Relaxed structures: ZrTiSi4

In ZrTiSi4, one Zr atom in 6 was replaced by Sc, Hf or Ta. All runs used one cell of 36 atoms, in which the atoms and the lattice relaxed.

Sc substituting for Zr in ZrTiSi4 (F222), 1 in 6, relaxed in PBE (VASP):
{"group": "C222", "cell": {"a": 8.802, "b": 14.886, "c": 8.499}, "sites": [["Sc", "2d", 0, 0, 0.5], ["Si", "4i", 0, 0, 0.1583], ["Si", "4j", 0, 0.5, 0.3399], ["Si", "4k", 0.25, 0.25, 0.5941], ["Si", "4k", 0.25, 0.25, 0.9061], ["Si", "8l", 0.0001, 0.3333, 0.8392], ["Si", "8l", 0.0001, 0.166, 0.3401], ["Si", "8l", 0.2495, 0.0821, 0.4091], ["Si", "8l", 0.2498, "1/12", 0.0943], ["Ti", "4k", 0.25, 0.25, 0.2511], ["Ti", "8l", 0.2499, 0.4167, 0.7504], ["Zr", "2b", 0, 0.5, 0], ["Zr", "4g", 0, 0.1668, 0], ["Zr", "4h", 0, 0.3332, 0.5]]}

Hf substituting for Zr in ZrTiSi4 (F222), 1 in 6, relaxed in PBE (VASP):
{"group": "C222", "cell": {"a": 8.791, "b": 14.889, "c": 8.5}, "sites": [["Hf", "2d", 0, 0, 0.5], ["Si", "4i", 0, 0, 0.1611], ["Si", "4j", 0, 0.5, 0.3399], ["Si", "4k", 0.25, 0.25, 0.5941], ["Si", "4k", 0.25, 0.25, 0.9067], ["Si", "8l", 0, 0.3333, 0.1601], ["Si", "8l", 0, 0.1663, 0.3401], ["Si", "8l", 0.2495, 0.0832, 0.4068], ["Si", "8l", 0.25, 0.4167, 0.0936], ["Ti", "4k", 0.25, 0.25, 0.2504], ["Ti", "8l", 0.2498, 0.0833, 0.7497], ["Zr", "2b", 0, 0.5, 0], ["Zr", "4g", 0, 0.1666, 0], ["Zr", "4h", 0, 0.3333, 0.5]]}

Ta substituting for Zr in ZrTiSi4 (F222), 1 in 6, relaxed in PBE (VASP):
{"group": "C222", "cell": {"a": 8.763, "b": 14.835, "c": 8.475}, "sites": [["Si", "4i", 0, 0, 0.1672], ["Si", "4j", 0, 0.5, 0.3395], ["Si", "4k", 0.25, 0.25, 0.5949], ["Si", "4k", 0.25, 0.25, 0.9078], ["Si", "8l", 0.0003, 0.1652, 0.659], ["Si", "8l", 0.0009, 0.3331, 0.1594], ["Si", "8l", 0.2465, 0.0827, 0.4073], ["Si", "8l", 0.2495, 0.417, 0.0947], ["Ta", "2d", 0, 0, 0.5], ["Ti", "4k", 0.25, 0.25, 0.2518], ["Ti", "8l", 0.2499, 0.0832, 0.7498], ["Zr", "2b", 0, 0.5, 0], ["Zr", "4g", 0, 0.1659, 0], ["Zr", "4h", 0, 0.3334, 0.5]]}
